Relaxed structures: MnRuP4

In MnRuP4, every Ru atom was replaced by Co, Ni or Cu. Each began in the structure of MnRuP4, and the atoms and the lattice relaxed within its symmetry.

MnRuP4 (P2/m), spin-polarized, relaxed in HSE06:
{"group": "P2/m", "cell": {"a": 5.05, "b": 2.792, "c": 5.846, "beta": 90.27}, "sites": [["Mn", "1a", 0, 0, 0], ["P", "2m", 0.1607, 0, 0.6292], ["P", "2n", 0.3305, 0.5, 0.1215], ["Ru", "1h", 0.5, 0.5, 0.5]]}

MnCoP4 (P2/m), spin-polarized, relaxed in r2SCAN:
{"group": "P2/m", "cell": {"a": 4.971, "b": 2.733, "c": 5.689, "beta": 90.18}, "sites": [["Co", "1h", 0.5, 0.5, 0.5], ["Mn", "1a", 0, 0, 0], ["P", "2m", 0.171, 0, 0.6295], ["P", "2n", 0.3293, 0.5, 0.1273]]}

MnCoP4 (P2/m), spin-polarized, relaxed in HSE06:
{"group": "P2/m", "cell": {"a": 4.947, "b": 2.702, "c": 5.673, "beta": 90.32}, "sites": [["Co", "1h", 0.5, 0.5, 0.5], ["Mn", "1a", 0, 0, 0], ["P", "2m", 0.1708, 0, 0.6288], ["P", "2n", 0.3301, 0.5, 0.1272]]}

MnNiP4 (P2/m), relaxed in PBEsol:
{"group": "P2/m", "cell": {"a": 4.903, "b": 2.791, "c": 5.606, "beta": 90.01}, "sites": [["Mn", "1a", 0, 0, 0], ["Ni", "1h", 0.5, 0.5, 0.5], ["P", "2m", 0.168, 0, 0.3638], ["P", "2n", 0.324, 0.5, 0.8744]]}

MnNiP4 (P2/m), relaxed in HSE06:
{"group": "P2/m", "cell": {"a": 4.893, "b": 2.787, "c": 5.621, "beta": 90.18}, "sites": [["Mn", "1a", 0, 0, 0], ["Ni", "1h", 0.5, 0.5, 0.5], ["P", "2m", 0.1669, 0, 0.6355], ["P", "2n", 0.3239, 0.5, 0.1228]]}

MnCuP4 (P2/m), unstable to distortion according to a learned potential, relaxed in PBEsol:
{"group": "P2/m", "cell": {"a": 5.0, "b": 2.823, "c": 5.689, "beta": 90.85}, "sites": [["Cu", "1h", 0.5, 0.5, 0.5], ["Mn", "1a", 0, 0, 0], ["P", "2m", 0.1556, 0, 0.6377], ["P", "2n", 0.3238, 0.5, 0.1182]]}

MnCuP4 (P2/m), unstable to distortion according to a learned potential, relaxed in HSE06:
{"group": "P2/m", "cell": {"a": 5.002, "b": 2.818, "c": 5.732, "beta": 91.09}, "sites": [["Cu", "1h", 0.5, 0.5, 0.5], ["Mn", "1a", 0, 0, 0], ["P", "2m", 0.1522, 0, 0.6368], ["P", "2n", 0.3238, 0.5, 0.1144]]}

MnCoP4 (P2/m), held on the lattice of MnRuP4, spin-polarized, relaxed in r2SCAN:
{"group": "P2/m", "cell": {"a": 5.078, "b": 2.827, "c": 5.854, "beta": 90.45}, "sites": [["Co", "1h", 0.5, 0.5, 0.5], ["Mn", "1a", 0, 0, 0], ["P", "2m", 0.1722, 0, 0.6275], ["P", "2n", 0.3283, 0.5, 0.1255]]}

MnCoP4 (P2/m), held on the lattice of MnRuP4, spin-polarized, relaxed in PBEsol:
{"group": "P2/m", "cell": {"a": 5.066, "b": 2.784, "c": 5.796, "beta": 90.48}, "sites": [["Co", "1h", 0.5, 0.5, 0.5], ["Mn", "1a", 0, 0, 0], ["P", "2m", 0.1722, 0, 0.6322], ["P", "2n", 0.3275, 0.5, 0.1276]]}

MnCoP4 (P2/m), held on the lattice of MnRuP4, spin-polarized, relaxed in HSE06:
{"group": "P2/m", "cell": {"a": 5.05, "b": 2.793, "c": 5.846, "beta": 90.28}, "sites": [["Co", "1h", 0.5, 0.5, 0.5], ["Mn", "1a", 0, 0, 0], ["P", "2m", 0.1713, 0, 0.6258], ["P", "2n", 0.3298, 0.5, 0.1256]]}
